Relaxed structures: ZnSiN2

A uniaxial stress strained ZnSiN2 along [010]. Positive strain is tensile. Indices refer to the conventional cell of the ordered crystal (Pna21). The atoms and the rest of the lattice relaxed, so that the only stress is the imposed one.

ZnSiN2 (Pna21), -1.5% uniaxial strain along [010], relaxed in PBE (VASP):
{"group": "Pna2_1", "cell": {"a": 5.309, "b": 6.215, "c": 5.086}, "sites": [["N", "4a", 0.0563, 0.5993, 0.1495], ["N", "4a", 0.1102, 0.1515, 0.0893], ["Si", "4a", 0.0723, 0.6252, 0.4938], ["Zn", "4a", 0.0858, 0.1243, 0.4935]]}

ZnSiN2 (Pna21), +1.5% uniaxial strain along [010], relaxed in PBE (VASP):
{"group": "Pna2_1", "cell": {"a": 5.258, "b": 6.405, "c": 5.059}, "sites": [["N", "4a", 0.0534, 0.5974, 0.1482], ["N", "4a", 0.1067, 0.1532, 0.0883], ["Si", "4a", 0.0722, 0.6251, 0.4942], ["Zn", "4a", 0.0828, 0.1248, 0.4954]]}

ZnSiN2 (Pna21), +3% uniaxial strain along [010], relaxed in PBE (VASP):
{"group": "Pna2_1", "cell": {"a": 5.233, "b": 6.499, "c": 5.045}, "sites": [["N", "4a", 0.0518, 0.5964, 0.1477], ["N", "4a", 0.105, 0.154, 0.0878], ["Si", "4a", 0.0721, 0.625, 0.4945], ["Zn", "4a", 0.0819, 0.1251, 0.4961]]}

ZnSiN2 (Pna21), +3% uniaxial strain along [010], other dimensions held, relaxed in PBE (VASP):
{"group": "Pna2_1", "cell": {"a": 5.283, "b": 6.499, "c": 5.072}, "sites": [["N", "4a", 0.0522, 0.5963, 0.1481], ["N", "4a", 0.1068, 0.1543, 0.0874], ["Si", "4a", 0.0717, 0.6251, 0.4944], ["Zn", "4a", 0.0832, 0.125, 0.496]]}
